Relaxed structures: HgZnSTe

In HgZnSTe, one Hg atom in 8 (next to 4 S) was replaced by Al, Ga or Ag. All runs used one cell of 32 atoms, in which the atoms and the lattice relaxed.

HgZnSTe (P3m1), relaxed in PBEsol (Quantum ESPRESSO):
{"group": "P3m1", "cell": {"a": 4.228, "c": 13.778}, "sites": [["Hg", "1a", 0, 0, 0.5078], ["Hg", "1c", "2/3", "1/3", 0.2636], ["S", "1a", 0, 0, 0.3235], ["S", "1b", "1/3", "2/3", 0.5665], ["Te", "1a", 0, 0, 0.8026], ["Te", "1c", "2/3", "1/3", 0.0592], ["Zn", "1a", 0, 0, 0.9925], ["Zn", "1b", "1/3", "2/3", 0.7343]]}

HgZnSTe (P3m1), relaxed in revTPSS (VASP):
{"group": "P3m1", "cell": {"a": 4.251, "c": 13.849}, "sites": [["Hg", "1a", 0, 0, 0.2609], ["Hg", "1b", "1/3", "2/3", 0.5083], ["S", "1b", "1/3", "2/3", 0.3233], ["S", "1c", "2/3", "1/3", 0.5683], ["Te", "1a", 0, 0, 0.0578], ["Te", "1b", "1/3", "2/3", 0.8032], ["Zn", "1b", "1/3", "2/3", 0.9922], ["Zn", "1c", "2/3", "1/3", 0.7361]]}

Al substituting for Hg (next to 4 S) in HgZnSTe (P3m1), 1 in 8, relaxed in PBEsol (Quantum ESPRESSO):
{"group": "P3m1", "cell": {"a": 8.461, "c": 13.657}, "sites": [["Al", "1a", 0, 0, 0.491], ["Hg", "1b", "1/3", "2/3", 0.7387], ["Hg", "3d", 0.3349, 0.1674, 0.7315], ["Hg", "3d", 0.5037, 0.0075, 0.4933], ["S", "1a", 0, 0, 0.6589], ["S", "1c", "2/3", "1/3", 0.4302], ["S", "3d", 0.0037, 0.5019, 0.6774], ["S", "3d", 0.1516, 0.3031, 0.44], ["Te", "1a", 0, 0, 0.1929], ["Te", "1b", "1/3", "2/3", 0.9435], ["Te", "3d", 0.0038, 0.5019, 0.2016], ["Te", "3d", 0.3347, 0.1674, 0.9391], ["Zn", "1a", 0, 0, 0.0016], ["Zn", "1c", "2/3", "1/3", 0.2611], ["Zn", "3d", 0.0002, 0.5001, 0.0087], ["Zn", "3d", 0.1624, 0.3248, 0.2689]]}

Ga substituting for Hg (next to 4 S) in HgZnSTe (P3m1), 1 in 8, relaxed in PBEsol (Quantum ESPRESSO):
{"group": "P3m1", "cell": {"a": 8.465, "c": 13.658}, "sites": [["Ga", "1a", 0, 0, 0.4912], ["Hg", "1b", "1/3", "2/3", 0.738], ["Hg", "3d", 0.3349, 0.1674, 0.7319], ["Hg", "3d", 0.5027, 0.0053, 0.4927], ["S", "1a", 0, 0, 0.6611], ["S", "1c", "2/3", "1/3", 0.4313], ["S", "3d", 0.0031, 0.5015, 0.6773], ["S", "3d", 0.1541, 0.3082, 0.4397], ["Te", "1a", 0, 0, 0.1941], ["Te", "1b", "1/3", "2/3", 0.9431], ["Te", "3d", 0.0032, 0.5016, 0.2011], ["Te", "3d", 0.3343, 0.1671, 0.9394], ["Zn", "1a", 0, 0, 0.0027], ["Zn", "1c", "2/3", "1/3", 0.2622], ["Zn", "3d", 0, 0.5, 0.0083], ["Zn", "3d", 0.1631, 0.3263, 0.2685]]}

Ag substituting for Hg (next to 4 S) in HgZnSTe (P3m1), 1 in 8, relaxed in PBEsol (Quantum ESPRESSO):
{"group": "P3m1", "cell": {"a": 8.405, "c": 13.786}, "sites": [["Ag", "1a", 0, 0, 0.4882], ["Hg", "1b", "1/3", "2/3", 0.7333], ["Hg", "3d", 0.0077, 0.5038, 0.4908], ["Hg", "3d", 0.3254, 0.1627, 0.7339], ["S", "1a", 0, 0, 0.6701], ["S", "1c", "2/3", "1/3", 0.4365], ["S", "3d", 0.1636, 0.3271, 0.4352], ["S", "3d", 0.5008, 0.0015, 0.6764], ["Te", "1a", 0, 0, 0.1984], ["Te", "1b", "1/3", "2/3", 0.9395], ["Te", "3d", 0.333, 0.1665, 0.9397], ["Te", "3d", 0.5003, 0.0006, 0.1973], ["Zn", "1a", 0, 0, 0.0093], ["Zn", "1c", "2/3", "1/3", 0.2706], ["Zn", "3d", 0.1675, 0.335, 0.2702], ["Zn", "3d", 0.5001, 0.0001, 0.0079]]}

Ag substituting for Hg (next to 4 S) in HgZnSTe (P3m1), 1 in 8, relaxed in revTPSS (VASP):
{"group": "P3m1", "cell": {"a": 8.454, "c": 13.85}, "sites": [["Ag", "1a", 0, 0, 0.4857], ["Hg", "1b", "1/3", "2/3", 0.7348], ["Hg", "3d", 0.0077, 0.5038, 0.4909], ["Hg", "3d", 0.3237, 0.1618, 0.7371], ["S", "1a", 0, 0, 0.6696], ["S", "1c", "2/3", "1/3", 0.4351], ["S", "3d", 0.1641, 0.3282, 0.4333], ["S", "3d", 0.5011, 0.0021, 0.677], ["Te", "1a", 0, 0, 0.1981], ["Te", "1b", "1/3", "2/3", 0.9403], ["Te", "3d", 0.333, 0.1665, 0.9413], ["Te", "3d", 0.5004, 0.0008, 0.1967], ["Zn", "1a", 0, 0, 0.0096], ["Zn", "1c", "2/3", "1/3", 0.2692], ["Zn", "3d", 0.0004, 0.5002, 0.008], ["Zn", "3d", 0.1677, 0.3355, 0.2683]]}
